Relaxed structures: KLaFeTaO6

In KLaFeTaO6, every K atom was replaced by Li, Na or Cs. Each began in the structure of KLaFeTaO6, and the atoms and the lattice relaxed within its symmetry.

KLaFeTaO6 (F-43m), spin-polarized, unstable to distortion according to a learned potential, relaxed in PBEsol (Quantum ESPRESSO):
{"group": "F-43m", "cell": {"a": 7.903}, "sites": [["Fe", "4a", 0, 0, 0], ["K", "4c", 0.25, 0.25, 0.25], ["La", "4d", 0.25, 0.25, 0.75], ["O", "24f", 0, 0, 0.2508], ["Ta", "4b", 0, 0, 0.5]]}

KLaFeTaO6 (F-43m), spin-polarized, unstable to distortion according to a learned potential, relaxed in PBE (VASP) (doubtful):
{"group": "F-43m", "cell": {"a": 7.831}, "sites": [["Fe", "4a", 0, 0, 0], ["K", "4c", 0.25, 0.25, 0.25], ["La", "4d", 0.25, 0.25, 0.75], ["O", "24f", 0, 0, 0.2461], ["Ta", "4b", 0, 0, 0.5]]}

KLaFeTaO6 (F-43m), spin-polarized, unstable to distortion according to a learned potential, relaxed in r2SCAN (VASP):
{"group": "F-43m", "cell": {"a": 7.939}, "sites": [["Fe", "4a", 0, 0, 0], ["K", "4c", 0.25, 0.25, 0.25], ["La", "4d", 0.25, 0.25, 0.75], ["O", "24f", 0, 0, 0.2513], ["Ta", "4b", 0, 0, 0.5]]}

NaLaFeTaO6 (F-43m), spin-polarized, unstable to distortion according to a learned potential, relaxed in PBE (VASP) (doubtful):
{"group": "F-43m", "cell": {"a": 7.767}, "sites": [["Fe", "4a", 0, 0, 0], ["La", "4d", 0.25, 0.25, 0.75], ["Na", "4c", 0.25, 0.25, 0.25], ["O", "24f", 0, 0, 0.2454], ["Ta", "4b", 0, 0, 0.5]]}

NaLaFeTaO6 (F-43m), spin-polarized, unstable to distortion according to a learned potential, relaxed in r2SCAN (VASP):
{"group": "F-43m", "cell": {"a": 7.882}, "sites": [["Fe", "4a", 0, 0, 0], ["La", "4d", 0.25, 0.25, 0.75], ["Na", "4c", 0.25, 0.25, 0.25], ["O", "24f", 0, 0, 0.2507], ["Ta", "4b", 0, 0, 0.5]]}

CsLaFeTaO6 (F-43m), spin-polarized, unstable to distortion according to a learned potential, relaxed in PBE (VASP):
{"group": "F-43m", "cell": {"a": 8.155}, "sites": [["Cs", "4c", 0.25, 0.25, 0.25], ["Fe", "4a", 0, 0, 0], ["La", "4d", 0.25, 0.25, 0.75], ["O", "24f", 0, 0, 0.2536], ["Ta", "4b", 0, 0, 0.5]]}

CsLaFeTaO6 (F-43m), spin-polarized, unstable to distortion according to a learned potential, relaxed in r2SCAN (VASP):
{"group": "F-43m", "cell": {"a": 8.091}, "sites": [["Cs", "4c", 0.25, 0.25, 0.25], ["Fe", "4a", 0, 0, 0], ["La", "4d", 0.25, 0.25, 0.75], ["O", "24f", 0, 0, 0.2531], ["Ta", "4b", 0, 0, 0.5]]}
